Relaxed structures: AlB2P2As

One point defect at a time was put into AlB2P2As: B vacancy (next to 4 P); P vacancy (next to 4 B); As-on-P antisite (next to 4 B). The perfect cell has 48 atoms. Its lattice was held, and the atoms relaxed.

AlB2P2As (P21), relaxed in r2SCAN:
{"group": "P2_1", "cell": {"a": 3.44, "b": 5.705, "c": 9.381, "beta": 100.57}, "sites": [["Al", "2a", 0.4414, 0.988, 0.8827], ["As", "2a", 0.4284, 0.4024, 0.8568], ["B", "2a", 0.1272, 0.0073, 0.2544], ["B", "2a", 0.2265, 0.5011, 0.453], ["P", "2a", 0.129, 0.3536, 0.2582], ["P", "2a", 0.225, 0.8727, 0.45]]}

AlB2P2As (P21), relaxed in PBEsol:
{"group": "P2_1", "cell": {"a": 3.42, "b": 5.664, "c": 9.376, "beta": 100.51}, "sites": [["Al", "2a", 0.4422, 0.0149, 0.8846], ["As", "2a", 0.4272, 0.5968, 0.8542], ["B", "2a", 0.1281, 0.9929, 0.2562], ["B", "2a", 0.2267, 0.4971, 0.4534], ["P", "2a", 0.1299, 0.6459, 0.2596], ["P", "2a", 0.2256, 0.1273, 0.4512]]}

A neutral B vacancy (next to 4 P) in AlB2P2As (P21), 48-atom cell, relaxed in r2SCAN:
47
Lattice="6.8801 0 5.7054 6.8801 0 -5.7054 -5.1601 9.2215 0" pbc="T T T"
P 1.751 6.783 -3.698
P 5.144 6.778 -3.708
P 6.845 4.13 -3.608
P 3.441 4.111 -3.459
As 5.159 1.329 -3.417
As 8.66 1.369 -3.3
Al 0.045 8.152 -2.962
Al 3.459 8.131 -2.911
B 6.887 2.336 -2.791
B 1.744 5.007 -2.806
B 5.14 5.004 -2.81
B 3.446 2.329 -2.701
P -1.647 4.988 -0.888
P 8.507 5.01 -0.883
P -0.136 2.292 -0.812
P 3.44 2.308 -0.752
P 7.03 2.289 -0.809
P 10.309 3.378 -0.762
P 1.704 5.021 -0.731
P 5.168 5.011 -0.732
As -0.029 7.837 -0.586
As 6.9 7.837 -0.553
As -3.45 7.854 -0.562
As 3.443 7.866 -0.552
Al 8.983 1.095 -0.093
Al 11.683 1.096 -0.094
Al 1.666 1.043 0.019
Al 5.211 1.035 0.008
B -0.013 4.1 -0.02
B 3.435 4.15 -0.016
B 6.885 4.099 -0.019
B -1.773 6.767 0.021
B 1.698 6.835 0.025
B 5.171 6.819 0.019
B 8.648 6.761 0.034
P 3.435 4.24 2.031
P 1.679 6.886 1.984
P 5.188 6.862 1.982
P 6.917 4.127 2.097
As 8.625 1.32 2.289
As 5.102 1.378 2.395
B 1.648 5.09 2.767
B 5.223 5.072 2.766
Al 3.441 8.144 2.765
Al -0.061 8.156 2.796
B 6.888 2.329 2.909
B 3.445 2.578 2.994

A neutral B vacancy (next to 4 P) in AlB2P2As (P21), 48-atom cell, relaxed in PBEsol:
47
Lattice="6.8402 0 5.6644 6.8402 0 -5.6644 -5.1302 9.2188 0" pbc="T T T"
P 1.745 6.765 -3.668
P 5.116 6.763 -3.679
P 6.807 4.138 -3.582
As 5.129 1.355 -3.408
P 3.42 4.12 -3.447
As 8.618 1.396 -3.26
Al 0.049 8.174 -2.964
Al 3.441 8.148 -2.901
B 6.844 2.353 -2.773
B 1.731 5 -2.778
B 5.115 5 -2.784
B 3.426 2.341 -2.693
P -1.637 4.983 -0.874
P 8.464 4.993 -0.869
P -0.144 2.304 -0.807
P 3.42 2.316 -0.75
P 6.99 2.301 -0.803
P 10.257 3.384 -0.725
P 1.694 5.004 -0.723
P 5.137 4.999 -0.727
As -3.43 7.832 -0.553
As -0.03 7.81 -0.584
As 3.414 7.843 -0.538
As 6.87 7.811 -0.535
Al 8.936 1.081 -0.133
Al 11.596 1.087 -0.137
Al 1.65 1.028 0.012
Al 5.183 1.014 -0.001
B -0.014 4.102 -0.008
B 3.416 4.146 -0.008
B 6.845 4.101 -0.007
B 8.601 6.735 0.035
B -1.76 6.75 0.019
B 1.685 6.811 0.022
B 5.14 6.802 0.015
P 3.415 4.249 2.028
P 5.159 6.848 1.969
P 1.667 6.873 1.972
P 6.875 4.135 2.082
As 8.574 1.343 2.26
As 5.065 1.405 2.393
Al 3.422 8.164 2.728
B 1.642 5.085 2.759
B 5.192 5.068 2.758
Al -0.065 8.175 2.771
B 6.852 2.345 2.887
B 3.425 2.593 3.001

A neutral P vacancy (next to 4 B) in AlB2P2As (P21), 48-atom cell, spin-polarized, relaxed in r2SCAN:
47
Lattice="6.8801 0 5.7054 6.8801 0 -5.7054 -5.1601 9.2215 0" pbc="T T T"
P 1.784 6.718 -3.695
P 5.106 6.725 -3.695
P 6.907 4.144 -3.576
As 8.584 1.292 -3.421
As 5.159 1.36 -3.404
Al 0.075 8.131 -2.938
Al 3.44 8.12 -2.901
B 6.891 2.345 -2.792
B 3.449 2.156 -2.661
B 1.361 5.178 -2.686
B 5.514 5.176 -2.686
P 10.32 2.39 -0.918
P -0.001 2.384 -0.823
P 3.439 2.401 -0.78
P 6.882 2.379 -0.819
P -1.736 5.06 -0.78
P 8.614 5.061 -0.781
P 1.649 5.101 -0.726
P 5.23 5.099 -0.725
As -0.012 7.91 -0.567
As -3.437 7.89 -0.532
As 3.441 7.911 -0.544
As 6.887 7.919 -0.539
B 10.319 4.199 -0.326
Al 1.713 1.077 -0.067
Al 5.16 1.081 -0.062
Al 8.629 1.105 -0.064
Al 12.017 1.11 -0.065
B -0.03 4.178 0.016
B 3.436 4.206 -0.01
B 6.909 4.177 0.016
B -1.713 6.839 0.03
B 8.595 6.84 0.034
B 1.707 6.9 0.053
B 5.169 6.895 0.058
P 1.701 6.848 2.017
P 5.178 6.864 2.022
P 6.849 4.149 2.128
P 3.437 4.155 2.097
As 5.171 1.288 2.292
As 8.611 1.365 2.302
B 3.441 2.311 2.827
B 1.726 5.05 2.825
B 5.15 5.059 2.827
Al -0.056 8.105 2.795
Al 3.429 8.158 2.794
B 6.869 2.347 2.912

A neutral P vacancy (next to 4 B) in AlB2P2As (P21), 48-atom cell, spin-polarized, relaxed in PBEsol:
47
Lattice="6.8402 0 5.6644 6.8402 0 -5.6644 -5.1302 9.2188 0" pbc="T T T"
P 1.792 6.687 -3.67
P 5.055 6.688 -3.672
P 6.869 4.15 -3.553
As 8.538 1.318 -3.395
As 5.132 1.394 -3.378
Al 0.096 8.146 -2.941
Al 3.423 8.142 -2.898
B 6.857 2.361 -2.772
B 1.369 5.158 -2.663
B 5.463 5.15 -2.664
B 3.433 2.189 -2.636
P 10.26 2.403 -0.91
P -0.003 2.396 -0.815
P 3.42 2.427 -0.76
P 6.843 2.391 -0.81
P -1.72 5.048 -0.772
P 8.558 5.05 -0.773
P 1.643 5.088 -0.712
P 5.194 5.085 -0.712
As -0.012 7.884 -0.563
As -3.416 7.865 -0.521
As 3.42 7.884 -0.536
As 6.844 7.891 -0.529
B 10.259 4.201 -0.322
Al 1.705 1.062 -0.088
Al 5.129 1.063 -0.081
Al 8.581 1.083 -0.081
Al 11.945 1.087 -0.083
B -0.026 4.179 0.029
B 3.416 4.22 0.011
B 6.866 4.178 0.028
B -1.702 6.82 0.029
B 8.543 6.821 0.034
B 1.697 6.883 0.054
B 5.136 6.876 0.06
P 1.683 6.839 2.008
P 5.154 6.856 2.014
P 3.418 4.173 2.089
P 6.807 4.155 2.11
As 5.141 1.305 2.28
As 8.563 1.402 2.286
B 3.425 2.332 2.8
B 1.713 5.049 2.814
B 5.124 5.059 2.816
Al -0.083 8.111 2.759
Al 3.408 8.181 2.759
B 6.826 2.362 2.889

A neutral As-on-P antisite (next to 4 B) in AlB2P2As (P21), 48-atom cell, relaxed in r2SCAN:
48
Lattice="6.8801 0 5.7054 6.8801 0 -5.7054 -5.1601 9.2215 0" pbc="T T T"
P 1.713 6.85 -3.688
P 5.172 6.855 -3.684
As 3.441 4.148 -3.586
P 6.887 4.153 -3.572
As 5.166 1.307 -3.409
As 8.594 1.317 -3.41
Al 0 8.143 -2.925
Al 3.439 8.137 -2.922
B 3.439 2.27 -2.776
B 6.878 2.348 -2.805
B 1.659 5.079 -2.82
B 5.223 5.082 -2.814
P 10.32 2.38 -0.858
P 0.004 2.387 -0.829
P 3.44 2.368 -0.812
P 6.877 2.385 -0.829
P -1.721 5.074 -0.739
P 1.704 5.075 -0.724
P 5.177 5.075 -0.717
P 8.601 5.073 -0.745
As -3.441 7.898 -0.556
As 0 7.898 -0.562
As 3.44 7.901 -0.559
As 6.881 7.904 -0.562
Al 1.713 1.075 -0.064
Al 5.167 1.074 -0.066
Al 8.602 1.084 -0.072
Al 12.04 1.086 -0.072
B 10.319 4.181 -0.063
B -0.005 4.179 0.015
B 3.439 4.179 0
B 6.888 4.178 0.015
B -1.719 6.874 0.042
B 1.719 6.876 0.044
B 5.162 6.879 0.045
B 8.599 6.872 0.038
P 1.715 6.833 2.016
P 5.159 6.84 2.018
P 3.44 4.154 2.122
P 6.872 4.156 2.134
As 5.169 1.327 2.293
As 8.59 1.301 2.298
B 1.718 5.04 2.85
Al 3.431 8.128 2.784
Al 0.009 8.154 2.781
B 3.44 2.342 2.877
B 6.883 2.352 2.9
B 5.16 5.045 2.854

A neutral As-on-P antisite (next to 4 B) in AlB2P2As (P21), 48-atom cell, relaxed in PBEsol:
48
Lattice="6.8402 0 5.6644 6.8402 0 -5.6644 -5.1302 9.2188 0" pbc="T T T"
P 1.7 6.836 -3.658
P 5.145 6.843 -3.656
As 3.419 4.162 -3.563
P 6.855 4.162 -3.554
As 5.138 1.331 -3.377
As 8.544 1.337 -3.376
Al 3.419 8.149 -2.912
Al -0.001 8.158 -2.915
B 3.419 2.287 -2.757
B 6.84 2.365 -2.786
B 1.643 5.071 -2.791
B 5.2 5.073 -2.79
P 10.26 2.384 -0.851
P 0.001 2.397 -0.822
P 3.42 2.376 -0.803
P 6.839 2.395 -0.821
P -1.712 5.066 -0.741
P 1.697 5.065 -0.717
P 5.144 5.067 -0.716
P 8.551 5.064 -0.741
As -3.42 7.872 -0.542
As 0.001 7.872 -0.549
As 3.42 7.876 -0.545
As 6.84 7.877 -0.548
Al 1.701 1.058 -0.074
Al 5.139 1.056 -0.076
Al 8.552 1.066 -0.083
Al 11.97 1.067 -0.083
B 10.26 4.182 -0.062
B -0.007 4.185 0.017
B 3.42 4.183 0.005
B 6.847 4.185 0.017
B -1.708 6.856 0.041
B 1.709 6.859 0.046
B 5.131 6.862 0.046
B 8.549 6.856 0.038
P 1.704 6.82 2.006
P 5.13 6.828 2.008
P 3.419 4.158 2.101
P 6.827 4.166 2.11
As 8.539 1.324 2.29
As 5.14 1.35 2.285
B 1.713 5.032 2.837
B 5.126 5.036 2.836
Al 3.41 8.142 2.753
Al 0.011 8.17 2.75
B 3.419 2.355 2.853
B 6.842 2.37 2.877
